Monoclinic TaNbW2P4 from first principles

This crystal was derived from TaNbW2N4 (Cm; itself made from NbN by substitution) by replacing N by P.

VASP relaxed the cell in r2SCAN, with PBE PAW potentials (P, Nb_sv, Ta_pv, W_sv), a 520 eV cutoff, Gaussian smearing of 0.1 eV. A copy was also relaxed with the machine-learned potential PET-MAD-S 1.6.

Computing times, on virtual CPUs of a shared server
Method | k-points | One run
r2SCAN (VASP) | 12×8×12 | not given
r2SCAN (GPAW) | 12×8×12 | 49 min on 8 CPUs
PET-MAD-S 1.6 | n/a | under 1 s on 1 CPU
One run is the wall time to compute the 8-atom cell from scratch, at fixed geometry with those k-points, plus any analysis of its bands, orbitals and charges, which differs between methods.

The density of states is a broadened average over interpolated bands, and can be 20% or more from the value at the Fermi level itself. The formation energy's elemental references include orthorhombic P.

The crystal is monoclinic (Cm). Its primitive cell in POSCAR format:
TaNbW2P4
1.0
0 3.2774 0
-2.3064 0 5.1971
4.7786 -1.6387 5.2315
P Nb Ta W
4 1 1 2
Direct
0.5001 0.1719 0.0003
0.9996 0.6608 0.9993
0.2512 0.416 0.5025
0.749 0.9178 0.4979
0.6244 0.7087 0.2489
0.3756 0.9584 0.7512
0.1257 0.2079 0.2513
0.8744 0.4584 0.7487

Method | Formation energy (eV/atom) | Volume per atom (Å³) | Bulk modulus (GPa) | Density of states at E_F (states/eV per atom)
r2SCAN | −0.745 | 15.12 | n/a | 0.38
PET-MAD-S 1.6 | −0.725 | 15.16 | 207 | n/a

It has no band gap in r2SCAN, and the states at the Fermi level are mainly W d and Nb d.

At 0 K, PET-MAD-S 1.6 finds no imaginary vibration in a supercell of 64 atoms.